ScFeS3 (Pm-3m)

This crystal was modelled from LaFeS3 (Pm-3m; itself made from LaTiO3 by substitution) by replacing La by Sc.

VASP relaxed the cell in PBEsol, with PBE PAW potentials (S, Sc_sv, Fe), a 500 eV cutoff, Gaussian smearing of 0.1 eV. That geometry also served for r2SCAN (VASP). A copy was also relaxed with the machine-learned potential SevenNet-0.

Computing times, on virtual CPUs of a shared server
Method | k-points | One run
PBEsol (VASP) | 9×9×9 | 91 s on 1 CPU
r2SCAN (VASP) | 9×9×9 | 2.8 min on 1 CPU
SevenNet-0 | n/a | under 1 s on 1 CPU
One run is the wall time to compute the 5-atom cell from scratch, at fixed geometry with those k-points, plus any analysis of its bands, orbitals and charges, which differs between methods.

A machine-learned potential finds that this structure, once disturbed, distorts and gains at least 624 meV per atom. The density of states is a broadened average over interpolated bands, and can be 20% or more from the value at the Fermi level itself. The formation energy's elemental references include the S8 molecule. Bulk ScFeS3 was computed with parallel spins. At its relaxed geometry under PBEsol, the lower of two antiparallel starts ends about 60 meV per magnetic atom higher, and no other order was tried.

data_ScFeS3
_symmetry_space_group_name_H-M 'Pm-3m'
_symmetry_Int_Tables_number 221
_cell_length_a 4.415
_cell_length_b 4.415
_cell_length_c 4.415
_cell_angle_alpha 90
_cell_angle_beta 90
_cell_angle_gamma 90
loop_
_atom_site_label
_atom_site_fract_x
_atom_site_fract_y
_atom_site_fract_z
S1 0 0.5 0.5
Fe1 0.5 0.5 0.5
Sc1 0 0 0

At 0 K, SevenNet-0 finds it unstable, with imaginary vibration at the zone centre (down to 170i cm⁻¹).

Formation energy (eV/atom): PBEsol gives −0.504, SevenNet-0 gives −0.671
Spin moment per atom (μB): PBEsol gives 0.51, r2SCAN gives 0.57
Volume per atom (Å³): PBEsol gives 17.21, SevenNet-0 gives 16.33
Density of states at E_F (states/eV per atom): PBEsol gives 0.95, r2SCAN gives 0.72

It has no band gap in PBEsol, and the states at the Fermi level are mainly Fe d. With 12×12×12 k-points in place of 9×9×9, PBEsol gives a spin moment per atom of 0.46 μB.